Relaxed structures: TaNbW6

In TaNbW6, every Nb atom was replaced by V or Mo. Each began in the structure of TaNbW6, and the atoms and the lattice relaxed within its symmetry.

TaNbW6 (Cmmm), relaxed in r2SCAN:
{"group": "Cmmm", "cell": {"a": 6.393, "b": 9.035, "c": 4.52}, "sites": [["Nb", "2b", 0, 0.5, 0], ["Ta", "2a", 0, 0, 0], ["W", "4e", 0.25, 0.25, 0], ["W", "4h", 0.2493, 0.5, 0.5], ["W", "4j", 0, 0.249, 0.5]]}

TaNbW6 (Cmmm), relaxed in PBEsol:
{"group": "Cmmm", "cell": {"a": 6.359, "b": 8.994, "c": 4.494}, "sites": [["Nb", "2b", 0, 0.5, 0], ["Ta", "2a", 0, 0, 0], ["W", "4e", 0.25, 0.25, 0], ["W", "4h", 0.2492, 0.5, 0.5], ["W", "4j", 0, 0.2491, 0.5]]}

TaNbW6 (Cmmm), relaxed in HSE06:
{"group": "Cmmm", "cell": {"a": 6.381, "b": 9.024, "c": 4.51}, "sites": [["Nb", "2b", 0, 0.5, 0], ["Ta", "2a", 0, 0, 0], ["W", "4e", 0.25, 0.25, 0], ["W", "4h", 0.2493, 0.5, 0.5], ["W", "4j", 0, 0.2489, 0.5]]}

TaVW6 (Cmmm), relaxed in PBEsol:
{"group": "Cmmm", "cell": {"a": 6.292, "b": 8.903, "c": 4.441}, "sites": [["Ta", "2a", 0, 0, 0], ["V", "2b", 0, 0.5, 0], ["W", "4e", 0.25, 0.25, 0], ["W", "4h", 0.2446, 0.5, 0.5], ["W", "4j", 0, 0.2505, 0.5]]}

TaVW6 (Cmmm), relaxed in HSE06:
{"group": "Cmmm", "cell": {"a": 6.308, "b": 8.934, "c": 4.457}, "sites": [["Ta", "2a", 0, 0, 0], ["V", "2b", 0, 0.5, 0], ["W", "4e", 0.25, 0.25, 0], ["W", "4h", 0.2438, 0.5, 0.5], ["W", "4j", 0, 0.2499, 0.5]]}

TaMoW6 (Cmmm), relaxed in PBEsol:
{"group": "Cmmm", "cell": {"a": 6.326, "b": 8.938, "c": 4.479}, "sites": [["Mo", "2b", 0, 0.5, 0], ["Ta", "2a", 0, 0, 0], ["W", "4e", 0.25, 0.25, 0], ["W", "4h", 0.2476, 0.5, 0.5], ["W", "4j", 0, 0.2493, 0.5]]}

TaMoW6 (Cmmm), relaxed in HSE06:
{"group": "Cmmm", "cell": {"a": 6.35, "b": 9.001, "c": 4.473}, "sites": [["Mo", "2b", 0, 0.5, 0], ["Ta", "2a", 0, 0, 0], ["W", "4e", 0.25, 0.25, 0], ["W", "4h", 0.2465, 0.5, 0.5], ["W", "4j", 0, 0.2484, 0.5]]}
